Relaxed structures: GeSnSSe

Films of GeSnSSe with (11-20) faces were cut to different thicknesses. Each has the bulk's composition, and bare surfaces. Indices refer to the conventional cell of the ordered crystal (R3m). The in-plane lattice was held at the bulk's, and all atoms relaxed.

GeSnSSe (R3m), relaxed in r2SCAN:
{"group": "R3m", "cell": {"a": 3.976, "c": 21.738}, "sites": [["Ge", "3a", 0, 0, 0.0071], ["S", "3a", 0, 0, 0.2448], ["Se", "3a", 0, 0, 0.7346], ["Sn", "3a", 0, 0, 0.5135]]}

The (11-20) surface of GeSnSSe (R3m), 4.0 Å film, relaxed in r2SCAN:
8
Lattice="7.598 0.1972 0 -2.2499 6.5093 0 0 0 14.9905" pbc="T T F"
Sn 1.797 6.527 6.447
Ge -0.995 3.151 6.557
Se 1.063 1.71 6.874
S 3.908 5.181 7.038
S 5.033 1.926 7.953
Se -0.062 4.965 8.117
Ge -2.12 6.406 8.434
Sn 2.922 3.273 8.543

The (11-20) surface of GeSnSSe (R3m), 6.0 Å film, relaxed in r2SCAN:
12
Lattice="7.598 0.1972 0 -2.2499 6.5093 0 0 0 16.981" pbc="T T F"
Sn 1.886 6.581 6.549
Se 0.868 1.613 6.561
S 3.681 5.001 6.6
Ge -0.952 3.054 6.736
Ge 0.112 0.084 8.49
S 5.374 1.989 8.49
Sn 2.817 3.453 8.49
Se 0.299 5.173 8.49
Ge -0.952 3.054 10.245
Se 0.868 1.613 10.42
S 3.681 5.001 10.381
Sn 1.886 6.581 10.432

The (11-20) surface of GeSnSSe (R3m), 8.0 Å film, relaxed in r2SCAN:
16
Lattice="7.598 0.1972 0 -2.2499 6.5093 0 0 0 18.9715" pbc="T T F"
Sn 1.822 6.56 6.34
Ge -1.001 3.099 6.468
Se 1.042 1.678 6.69
S 3.89 5.165 6.862
S 5.064 1.912 7.959
Se -0.033 4.96 7.982
Ge -2.129 6.436 8.285
Sn 2.891 3.328 8.405
Sn 1.766 6.582 10.567
Ge -1.005 3.182 10.687
Se 1.092 1.705 10.99
S 3.939 5.167 11.012
S 5.015 1.91 12.11
Se -0.083 4.933 12.281
Ge -2.126 6.354 12.504
Sn 2.947 3.305 12.631
